Relaxed structures: Ba2ZrSnO6

In Ba2ZrSnO6, a fraction x of the Ba atoms was replaced by Sr. Every composition used one cell of 10 atoms with 2 of these sites, and the atoms and the lattice relaxed.

BaSrZrSnO6 (F-43m), unstable to distortion according to a learned potential, relaxed in LDA (VASP):
{"group": "F-43m", "cell": {"a": 8.193}, "sites": [["Ba", "4a", 0, 0, 0], ["O", "24g", 0.0011, 0.25, 0.25], ["Sn", "4c", 0.25, 0.25, 0.25], ["Sr", "4b", 0, 0, 0.5], ["Zr", "4d", 0.25, 0.25, 0.75]]}

Sr2ZrSnO6 (Fm-3m), unstable to distortion according to a learned potential, relaxed in LDA (VASP):
{"group": "Fm-3m", "cell": {"a": 8.126}, "sites": [["O", "24e", 0, 0, 0.2513], ["Sn", "4b", 0, 0, 0.5], ["Sr", "8c", 0.25, 0.25, 0.25], ["Zr", "4a", 0, 0, 0]]}
